Relaxed structures: TaNb2Ge6

In TaNb2Ge6, every Nb atom was replaced by V, Zr or W. Each began in the structure of TaNb2Ge6, and the atoms and the lattice relaxed within its symmetry.

TaNb2Ge6 (C222), relaxed in vdW-DF3-opt1 (Quantum ESPRESSO):
{"group": "C222", "cell": {"a": 4.96, "b": 8.595, "c": 6.754}, "sites": [["Ge", "4g", 0, 0.3361, 0], ["Ge", "8l", 0.2461, 0.4173, 0.3336], ["Nb", "4k", 0.25, 0.25, 0.6677], ["Ta", "2a", 0, 0, 0]]}

TaV2Ge6 (C222), relaxed in vdW-DF3-opt1 (Quantum ESPRESSO):
{"group": "C222", "cell": {"a": 4.86, "b": 8.369, "c": 6.611}, "sites": [["Ge", "4g", 0, 0.3347, 0], ["Ge", "8l", 0.2459, 0.4138, 0.3393], ["Ta", "2a", 0, 0, 0], ["V", "4k", 0.25, 0.25, 0.67]]}

TaV2Ge6 (C222), relaxed in r2SCAN+SOC (our DFT code):
{"group": "C222", "cell": {"a": 4.868, "b": 8.375, "c": 6.624}, "sites": [["Ge", "4g", 0, 0.3354, 0], ["Ge", "8l", 0.2447, 0.4143, 0.3393], ["Ta", "2a", 0, 0, 0], ["V", "4k", 0.25, 0.25, 0.67]]}

TaZr2Ge6 (C222), relaxed in vdW-DF3-opt1 (Quantum ESPRESSO):
{"group": "C222", "cell": {"a": 5.046, "b": 8.786, "c": 6.945}, "sites": [["Ge", "4g", 0, 0.3337, 0], ["Ge", "8l", 0.2461, 0.4186, 0.3284], ["Ta", "2a", 0, 0, 0], ["Zr", "4k", 0.25, 0.25, 0.6662]]}

TaZr2Ge6 (C222), relaxed in r2SCAN+SOC (our DFT code):
{"group": "C222", "cell": {"a": 5.069, "b": 8.832, "c": 6.962}, "sites": [["Ge", "4g", 0, 0.3344, 0], ["Ge", "8l", 0.2444, 0.4193, 0.3279], ["Ta", "2a", 0, 0, 0], ["Zr", "4k", 0.25, 0.25, 0.6664]]}

TaW2Ge6 (C222), relaxed in PBEsol (our DFT code):
{"group": "C222", "cell": {"a": 4.873, "b": 8.386, "c": 6.702}, "sites": [["Ge", "4g", 0, 0.3343, 0], ["Ge", "8l", 0.2476, 0.417, 0.3347], ["Ta", "2a", 0, 0, 0], ["W", "4k", 0.25, 0.25, 0.6657]]}

TaW2Ge6 (C222), relaxed in vdW-DF3-opt1 (Quantum ESPRESSO):
{"group": "C222", "cell": {"a": 4.897, "b": 8.423, "c": 6.703}, "sites": [["Ge", "4g", 0, 0.3342, 0], ["Ge", "8l", 0.248, 0.4168, 0.3346], ["Ta", "2a", 0, 0, 0], ["W", "4k", 0.25, 0.25, 0.666]]}

TaW2Ge6 (C222), relaxed in r2SCAN+SOC (our DFT code):
{"group": "C222", "cell": {"a": 4.9, "b": 8.422, "c": 6.711}, "sites": [["Ge", "4g", 0, 0.3345, 0], ["Ge", "8l", 0.2472, 0.417, 0.3347], ["Ta", "2a", 0, 0, 0], ["W", "4k", 0.25, 0.25, 0.6658]]}

TaV2Ge6 (C222), held on the lattice of TaNb2Ge6, relaxed in r2SCAN (our DFT code):
{"group": "C222", "cell": {"a": 4.975, "b": 8.622, "c": 6.763}, "sites": [["Ge", "4g", 0, 0.3353, 0], ["Ge", "8l", 0.2458, 0.4138, 0.339], ["Ta", "2a", 0, 0, 0], ["V", "4k", 0.25, 0.25, 0.67]]}

TaV2Ge6 (C222), held on the lattice of TaNb2Ge6, relaxed in PBEsol (our DFT code):
{"group": "C222", "cell": {"a": 4.941, "b": 8.561, "c": 6.746}, "sites": [["Ge", "4g", 0, 0.3346, 0], ["Ge", "8l", 0.2465, 0.4138, 0.339], ["Ta", "2a", 0, 0, 0], ["V", "4k", 0.25, 0.25, 0.6696]]}

TaV2Ge6 (C222), held on the lattice of TaNb2Ge6, relaxed in vdW-DF3-opt1 (Quantum ESPRESSO):
{"group": "C222", "cell": {"a": 4.96, "b": 8.595, "c": 6.753}, "sites": [["Ge", "4g", 0, 0.3344, 0], ["Ge", "8l", 0.2474, 0.4133, 0.3391], ["Ta", "2a", 0, 0, 0], ["V", "4k", 0.25, 0.25, 0.6698]]}

TaV2Ge6 (C222), held on the lattice of TaNb2Ge6, relaxed in r2SCAN+SOC (our DFT code):
{"group": "C222", "cell": {"a": 4.974, "b": 8.619, "c": 6.764}, "sites": [["Ge", "4g", 0, 0.3351, 0], ["Ge", "8l", 0.2458, 0.4139, 0.339], ["Ta", "2a", 0, 0, 0], ["V", "4k", 0.25, 0.25, 0.6699]]}
